Relaxed structures: TiAl

In TiAl, one Al atom in 16 was replaced by Sc or Zr. All runs used one cell of 32 atoms, in which the atoms and the lattice relaxed.

Sc substituting for Al in TiAl (P4/mmm), 1 in 16, relaxed in r2SCAN:
{"group": "I4/mmm", "cell": {"a": 11.352, "c": 8.1}, "sites": [["Al", "2b", 0, 0, 0.5], ["Al", "4c", 0, 0.5, 0], ["Al", "8h", 0.2474, 0.2474, 0], ["Al", "8i", 0, 0.2531, 0], ["Al", "8j", 0, 0.2531, 0.5], ["Sc", "2a", 0, 0, 0], ["Ti", "16k", 0.1241, 0.3759, 0.25], ["Ti", "16m", 0.1272, 0.1272, 0.2556]]}

Sc substituting for Al in TiAl (P4/mmm), 1 in 16, relaxed in PBEsol:
{"group": "I4/mmm", "cell": {"a": 11.278, "c": 8.046}, "sites": [["Al", "2b", 0, 0, 0.5], ["Al", "4c", 0, 0.5, 0], ["Al", "8h", 0.2478, 0.2478, 0], ["Al", "8i", 0, 0.2528, 0], ["Al", "8j", 0, 0.2529, 0.5], ["Sc", "2a", 0, 0, 0], ["Ti", "16k", 0.1241, 0.3759, 0.25], ["Ti", "16m", 0.1269, 0.1269, 0.255]]}

Sc substituting for Al in TiAl (P4/mmm), 1 in 16, relaxed in HSE06:
{"group": "I4/mmm", "cell": {"a": 11.348, "c": 8.099}, "sites": [["Al", "2b", 0, 0, 0.5], ["Al", "4c", 0, 0.5, 0], ["Al", "8h", 0.2471, 0.2471, 0], ["Al", "8i", 0, 0.2528, 0], ["Al", "8j", 0, 0.2529, 0.5], ["Sc", "2a", 0, 0, 0], ["Ti", "16k", 0.1239, 0.3761, 0.25], ["Ti", "16m", 0.1273, 0.1273, 0.2557]]}

Sc substituting for Al in TiAl (P4/mmm), 1 in 16, relaxed in HSEsol:
{"group": "I4/mmm", "cell": {"a": 11.268, "c": 8.034}, "sites": [["Al", "2b", 0, 0, 0.5], ["Al", "4c", 0, 0.5, 0], ["Al", "8h", 0.2473, 0.2473, 0], ["Al", "8i", 0, 0.2529, 0], ["Al", "8j", 0, 0.253, 0.5], ["Sc", "2a", 0, 0, 0], ["Ti", "16k", 0.124, 0.376, 0.25], ["Ti", "16m", 0.1272, 0.1272, 0.2553]]}

Zr substituting for Al in TiAl (P4/mmm), 1 in 16, relaxed in r2SCAN:
{"group": "I4/mmm", "cell": {"a": 11.384, "c": 8.056}, "sites": [["Al", "2b", 0, 0, 0.5], ["Al", "4c", 0, 0.5, 0], ["Al", "8h", 0.2484, 0.2484, 0], ["Al", "8i", 0, 0.2538, 0], ["Al", "8j", 0, 0.2526, 0.5], ["Ti", "16k", 0.1238, 0.3762, 0.25], ["Ti", "16m", 0.1269, 0.1269, 0.253], ["Zr", "2a", 0, 0, 0]]}

Zr substituting for Al in TiAl (P4/mmm), 1 in 16, relaxed in PBEsol:
{"group": "I4/mmm", "cell": {"a": 11.302, "c": 8.018}, "sites": [["Al", "2b", 0, 0, 0.5], ["Al", "4c", 0, 0.5, 0], ["Al", "8h", 0.2487, 0.2487, 0], ["Al", "8i", 0, 0.2536, 0], ["Al", "8j", 0, 0.2522, 0.5], ["Ti", "16k", 0.1239, 0.3761, 0.25], ["Ti", "16m", 0.1266, 0.1266, 0.2522], ["Zr", "2a", 0, 0, 0]]}

Zr substituting for Al in TiAl (P4/mmm), 1 in 16, relaxed in HSE06:
{"group": "I4/mmm", "cell": {"a": 11.386, "c": 8.037}, "sites": [["Al", "2b", 0, 0, 0.5], ["Al", "4c", 0, 0.5, 0], ["Al", "8h", 0.2486, 0.2486, 0], ["Al", "8i", 0, 0.253, 0], ["Al", "8j", 0, 0.2523, 0.5], ["Ti", "16k", 0.1235, 0.3765, 0.25], ["Ti", "16m", 0.1269, 0.1269, 0.2521], ["Zr", "2a", 0, 0, 0]]}

Zr substituting for Al in TiAl (P4/mmm), 1 in 16, relaxed in HSEsol:
{"group": "I4/mmm", "cell": {"a": 11.3, "c": 7.983}, "sites": [["Al", "2b", 0, 0, 0.5], ["Al", "4c", 0, 0.5, 0], ["Al", "8h", 0.2487, 0.2487, 0], ["Al", "8i", 0, 0.2532, 0], ["Al", "8j", 0, 0.2523, 0.5], ["Ti", "16k", 0.1236, 0.3764, 0.25], ["Ti", "16m", 0.1268, 0.1268, 0.2521], ["Zr", "2a", 0, 0, 0]]}
